Relaxed structures: RbBr

Biaxial strain was applied to RbBr in the (001) plane. Positive strain is tensile. The atoms and the rest of the lattice relaxed, so that the only stress is the imposed one.

RbBr (Pm-3m), relaxed in PBEsol+D3(BJ) (VASP):
{"group": "Pm-3m", "cell": {"a": 3.982}, "sites": [["Br", "1b", 0.5, 0.5, 0.5], ["Rb", "1a", 0, 0, 0]]}

RbBr (Pm-3m), relaxed in optB88-vdW (SIESTA):
{"group": "Pm-3m", "cell": {"a": 4.119}, "sites": [["Br", "1b", 0.5, 0.5, 0.5], ["Rb", "1a", 0, 0, 0]]}

RbBr (Pm-3m), -2% biaxial strain in the (001) plane, relaxed in LDA (ABINIT):
{"group": "P4/mmm", "cell": {"a": 3.888, "c": 4.013}, "sites": [["Br", "1d", 0.5, 0.5, 0.5], ["Rb", "1a", 0, 0, 0]]}

RbBr (Pm-3m), -2% biaxial strain in the (001) plane, relaxed in PBEsol+D3(BJ) (VASP):
{"group": "P4/mmm", "cell": {"a": 3.902, "c": 4.025}, "sites": [["Br", "1d", 0.5, 0.5, 0.5], ["Rb", "1a", 0, 0, 0]]}

RbBr (Pm-3m), -2% biaxial strain in the (001) plane, relaxed in optB88-vdW (SIESTA):
{"group": "P4/mmm", "cell": {"a": 4.037, "c": 4.156}, "sites": [["Br", "1d", 0.5, 0.5, 0.5], ["Rb", "1a", 0, 0, 0]]}

RbBr (Pm-3m), -1% biaxial strain in the (001) plane, relaxed in LDA (ABINIT):
{"group": "P4/mmm", "cell": {"a": 3.927, "c": 3.989}, "sites": [["Br", "1d", 0.5, 0.5, 0.5], ["Rb", "1a", 0, 0, 0]]}

RbBr (Pm-3m), -1% biaxial strain in the (001) plane, relaxed in PBEsol+D3(BJ) (VASP):
{"group": "P4/mmm", "cell": {"a": 3.942, "c": 4.002}, "sites": [["Br", "1d", 0.5, 0.5, 0.5], ["Rb", "1a", 0, 0, 0]]}

RbBr (Pm-3m), -1% biaxial strain in the (001) plane, relaxed in optB88-vdW (SIESTA):
{"group": "P4/mmm", "cell": {"a": 4.078, "c": 4.138}, "sites": [["Br", "1d", 0.5, 0.5, 0.5], ["Rb", "1a", 0, 0, 0]]}

RbBr (Pm-3m), +1% biaxial strain in the (001) plane, relaxed in LDA (ABINIT):
{"group": "P4/mmm", "cell": {"a": 4.007, "c": 3.947}, "sites": [["Br", "1d", 0.5, 0.5, 0.5], ["Rb", "1a", 0, 0, 0]]}

RbBr (Pm-3m), +1% biaxial strain in the (001) plane, relaxed in PBEsol+D3(BJ) (VASP):
{"group": "P4/mmm", "cell": {"a": 4.021, "c": 3.963}, "sites": [["Br", "1d", 0.5, 0.5, 0.5], ["Rb", "1a", 0, 0, 0]]}

RbBr (Pm-3m), +1% biaxial strain in the (001) plane, relaxed in optB88-vdW (SIESTA):
{"group": "P4/mmm", "cell": {"a": 4.161, "c": 4.103}, "sites": [["Br", "1d", 0.5, 0.5, 0.5], ["Rb", "1a", 0, 0, 0]]}

RbBr (Pm-3m), +2% biaxial strain in the (001) plane, relaxed in LDA (ABINIT):
{"group": "P4/mmm", "cell": {"a": 4.046, "c": 3.929}, "sites": [["Br", "1d", 0.5, 0.5, 0.5], ["Rb", "1a", 0, 0, 0]]}

RbBr (Pm-3m), +2% biaxial strain in the (001) plane, relaxed in PBEsol+D3(BJ) (VASP):
{"group": "P4/mmm", "cell": {"a": 4.061, "c": 3.947}, "sites": [["Br", "1d", 0.5, 0.5, 0.5], ["Rb", "1a", 0, 0, 0]]}

RbBr (Pm-3m), +2% biaxial strain in the (001) plane, relaxed in optB88-vdW (SIESTA):
{"group": "P4/mmm", "cell": {"a": 4.202, "c": 4.09}, "sites": [["Br", "1d", 0.5, 0.5, 0.5], ["Rb", "1a", 0, 0, 0]]}

RbBr (Pm-3m), +2% biaxial strain in the (001) plane, other dimensions held, relaxed in LDA (ABINIT):
{"group": "P4/mmm", "cell": {"a": 4.046, "c": 3.967}, "sites": [["Br", "1d", 0.5, 0.5, 0.5], ["Rb", "1a", 0, 0, 0]]}

RbBr (Pm-3m), +2% biaxial strain in the (001) plane, other dimensions held, relaxed in PBEsol+D3(BJ) (VASP):
{"group": "P4/mmm", "cell": {"a": 4.061, "c": 3.982}, "sites": [["Br", "1d", 0.5, 0.5, 0.5], ["Rb", "1a", 0, 0, 0]]}

RbBr (Pm-3m), +2% biaxial strain in the (001) plane, other dimensions held, relaxed in optB88-vdW (SIESTA):
{"group": "P4/mmm", "cell": {"a": 4.202, "c": 4.119}, "sites": [["Br", "1d", 0.5, 0.5, 0.5], ["Rb", "1a", 0, 0, 0]]}
